Relaxed structures: RhAgCu5Al

In RhAgCu5Al, a fraction x of the Al atoms was replaced by Ta. Every composition used one cell of 16 atoms with 2 of these sites, and the atoms and the lattice relaxed.

RhAgCu5Al (Pmm2), relaxed in PBEsol (GPAW):
{"group": "Pmm2", "cell": {"a": 4.261, "b": 5.356, "c": 4.468}, "sites": [["Ag", "1b", 0, 0.5, 0.6842], ["Al", "1a", 0, 0, 0.6662], ["Cu", "1c", 0.5, 0, 0.3274], ["Cu", "2g", 0, 0.2378, 0.1733], ["Cu", "2h", 0.5, 0.2366, 0.8316], ["Rh", "1d", 0.5, 0.5, 0.3124]]}

RhAgCu5Al (Pmm2), relaxed in r2SCAN (VASP):
{"group": "Pmm2", "cell": {"a": 4.26, "b": 5.399, "c": 4.462}, "sites": [["Ag", "1b", 0, 0.5, 0.6873], ["Al", "1a", 0, 0, 0.6677], ["Cu", "1c", 0.5, 0, 0.327], ["Cu", "2g", 0, 0.2354, 0.1752], ["Cu", "2h", 0.5, 0.2343, 0.8299], ["Rh", "1d", 0.5, 0.5, 0.3078]]}
